Relaxed structures: CuGe2As3

Films of CuGe2As3 with (100) faces were cut to different thicknesses. Each has the bulk's composition, and bare surfaces. Indices refer to the conventional cell of the ordered crystal (Imm2). The in-plane lattice was held at the bulk's, and all atoms relaxed.

CuGe2As3 (Imm2), relaxed in LDA (CP2K):
{"group": "Imm2", "cell": {"a": 3.928, "b": 11.714, "c": 5.566}, "sites": [["As", "2b", 0, 0.5, 0.7183], ["As", "4d", 0, 0.1593, 0.7459], ["Cu", "2a", 0, 0, 0.9993], ["Ge", "4d", 0, 0.336, 0.9773]]}

The (100) surface of CuGe2As3 (Imm2), 4.0 Å film, relaxed in r2SCAN (our DFT code):
12
Lattice="11.8337 0 0 0 5.6213 0 0 0 14.9806" pbc="T T F"
As 0 1.516 6.102
As 4.022 1.526 6.381
As 7.811 1.526 6.381
Ge 1.913 2.476 7.138
Ge 9.921 2.476 7.138
Cu 5.917 2.646 7.25
Cu 0 5.457 7.73
Ge 4.004 5.286 7.842
Ge 7.829 5.286 7.842
As 1.895 4.337 8.599
As 9.939 4.337 8.599
As 5.917 4.326 8.879

The (100) surface of CuGe2As3 (Imm2), 4.0 Å film, relaxed in PBEsol (our DFT code):
12
Lattice="11.8173 0 0 0 5.6045 0 0 0 14.9806" pbc="T T F"
As 0 1.508 6.056
As 4.044 1.531 6.388
As 7.774 1.531 6.388
Ge 1.908 2.449 7.137
Ge 9.909 2.449 7.137
Cu 5.909 2.659 7.281
Cu 0 5.461 7.7
Ge 4 5.252 7.843
Ge 7.817 5.252 7.843
As 1.865 4.333 8.592
As 9.952 4.333 8.592
As 5.909 4.31 8.924

The (100) surface of CuGe2As3 (Imm2), 4.0 Å film, relaxed in LDA (CP2K):
12
Lattice="11.713 0 0 0 5.5664 0 0 0 14.9806" pbc="T T F"
As 0 1.51 6.082
As 3.988 1.515 6.387
As 7.725 1.515 6.387
Ge 1.887 2.435 7.154
Ge 9.825 2.435 7.154
Cu 5.856 2.637 7.266
Cu 0 5.42 7.714
Ge 3.969 5.218 7.827
Ge 7.744 5.218 7.827
As 1.869 4.298 8.594
As 9.844 4.298 8.594
As 5.856 4.293 8.899

The (100) surface of CuGe2As3 (Imm2), 5.9 Å film, relaxed in r2SCAN (our DFT code):
18
Lattice="11.8337 0 0 0 5.6213 0 0 0 16.9613" pbc="T T F"
As 0 1.388 6.142
As 3.901 1.302 6.365
As 7.933 1.302 6.365
Cu 5.917 2.389 6.887
Ge 1.902 2.453 7.099
Ge 9.932 2.453 7.099
Ge 4.064 0.096 8.481
Ge 7.769 0.096 8.481
Cu 0 0.621 8.481
As 5.917 4.087 8.481
As 1.809 4.51 8.481
As 10.025 4.51 8.481
Ge 1.902 2.453 9.863
Ge 9.932 2.453 9.863
Cu 5.917 2.389 10.074
As 3.901 1.302 10.596
As 7.933 1.302 10.596
As 0 1.388 10.819

The (100) surface of CuGe2As3 (Imm2), 5.9 Å film, relaxed in PBEsol (our DFT code):
18
Lattice="11.8173 0 0 0 5.6045 0 0 0 16.9613" pbc="T T F"
As 0 1.355 6.145
As 3.897 1.301 6.357
As 7.92 1.301 6.357
Cu 5.909 2.342 6.921
Ge 1.892 2.448 7.116
Ge 9.925 2.448 7.116
Ge 4.066 0.108 8.481
Ge 7.752 0.108 8.481
Cu 0 0.652 8.481
As 5.909 4.056 8.481
As 1.783 4.536 8.481
As 10.035 4.536 8.481
Ge 1.892 2.448 9.845
Ge 9.925 2.448 9.845
Cu 5.909 2.342 10.04
As 3.897 1.301 10.604
As 7.92 1.301 10.604
As 0 1.355 10.816

The (100) surface of CuGe2As3 (Imm2), 5.9 Å film, relaxed in LDA (CP2K):
18
Lattice="11.713 0 0 0 5.5664 0 0 0 16.9613" pbc="T T F"
As 0 1.352 6.159
As 3.847 1.279 6.376
As 7.866 1.279 6.376
Cu 5.856 2.33 6.931
Ge 1.871 2.439 7.116
Ge 9.842 2.439 7.116
Ge 4.028 0.108 8.481
Ge 7.685 0.108 8.481
Cu 0 0.647 8.481
As 5.856 4.044 8.481
As 1.768 4.498 8.481
As 9.945 4.498 8.481
Ge 1.871 2.439 9.846
Ge 9.842 2.439 9.846
Cu 5.856 2.33 10.03
As 3.847 1.279 10.585
As 7.866 1.279 10.585
As 0 1.352 10.803

The (100) surface of CuGe2As3 (Imm2), 7.9 Å film, relaxed in r2SCAN (our DFT code):
24
Lattice="11.8337 0 0 0 5.6213 0 0 0 18.9419" pbc="T T F"
As 0 1.408 6.084
As 3.924 1.267 6.293
As 7.91 1.267 6.293
Cu 5.917 2.401 6.923
Ge 1.946 2.425 7.009
Ge 9.887 2.425 7.009
Cu 0 0.308 8.28
Ge 4.02 0.016 8.371
Ge 7.814 0.016 8.371
As 5.917 4.123 8.489
As 1.86 4.337 8.544
As 9.973 4.337 8.544
As 4.057 1.526 10.398
As 7.777 1.526 10.398
As 0 1.312 10.453
Ge 1.897 2.826 10.571
Ge 9.937 2.826 10.571
Cu 5.917 3.119 10.661
Ge 3.97 5.235 11.933
Ge 7.863 5.235 11.933
Cu 0 5.212 12.019
As 1.993 4.078 12.649
As 9.841 4.078 12.649
As 5.917 4.219 12.858

The (100) surface of CuGe2As3 (Imm2), 7.9 Å film, relaxed in PBEsol (our DFT code):
24
Lattice="11.8173 0 0 0 5.6045 0 0 0 18.9419" pbc="T T F"
As 0 1.407 6.025
As 3.915 1.273 6.303
As 7.902 1.273 6.303
Cu 5.909 2.351 6.968
Ge 1.911 2.371 7.089
Ge 9.906 2.371 7.089
Cu 0 0.381 8.233
Ge 4.021 0.021 8.381
Ge 7.796 0.021 8.381
As 5.909 4.079 8.514
As 1.823 4.355 8.557
As 9.994 4.355 8.557
As 0 1.277 10.428
As 4.086 1.552 10.385
As 7.731 1.552 10.385
Ge 1.888 2.823 10.561
Ge 9.929 2.823 10.561
Cu 5.909 3.183 10.709
Ge 3.997 5.173 11.853
Ge 7.82 5.173 11.853
Cu 0 5.153 11.974
As 1.993 4.075 12.639
As 9.824 4.075 12.639
As 5.909 4.209 12.917

The (100) surface of CuGe2As3 (Imm2), 7.9 Å film, relaxed in r2SCAN+SOC (our DFT code):
24
Lattice="11.834 0 0 0 5.6208 0 0 0 18.9419" pbc="T T F"
As 0 1.407 6.086
As 3.924 1.268 6.293
As 7.91 1.268 6.293
Cu 5.917 2.401 6.922
Ge 1.946 2.424 7.009
Ge 9.888 2.424 7.009
Cu 0 0.307 8.282
Ge 4.02 0.016 8.37
Ge 7.814 0.016 8.37
As 5.917 4.123 8.489
As 1.861 4.337 8.545
As 9.973 4.337 8.545
As 4.056 1.526 10.397
As 7.778 1.526 10.397
As 0 1.312 10.453
Ge 1.897 2.826 10.572
Ge 9.937 2.826 10.572
Cu 5.917 3.117 10.66
Ge 3.971 5.235 11.933
Ge 7.863 5.235 11.933
Cu 0 5.212 12.02
As 1.993 4.078 12.649
As 9.841 4.078 12.649
As 5.917 4.217 12.856

The (100) surface of CuGe2As3 (Imm2), 7.9 Å film, relaxed in LDA (CP2K):
24
Lattice="11.713 0 0 0 5.5664 0 0 0 18.9419" pbc="T T F"
As 0 1.413 6.043
As 3.858 1.25 6.329
As 7.855 1.25 6.329
Cu 5.856 2.329 6.973
Ge 1.89 2.367 7.097
Ge 9.823 2.367 7.097
Cu 0 0.385 8.245
Ge 3.987 0.017 8.386
Ge 7.726 0.017 8.386
As 5.856 4.058 8.51
As 1.809 4.319 8.568
As 9.904 4.319 8.568
As 0 1.274 10.432
As 4.047 1.536 10.374
As 7.666 1.536 10.374
Ge 1.87 2.8 10.556
Ge 9.843 2.8 10.556
Cu 5.856 3.168 10.697
Ge 3.967 5.151 11.845
Ge 7.746 5.151 11.845
Cu 0 5.113 11.969
As 1.999 4.033 12.613
As 9.714 4.033 12.613
As 5.856 4.196 12.899
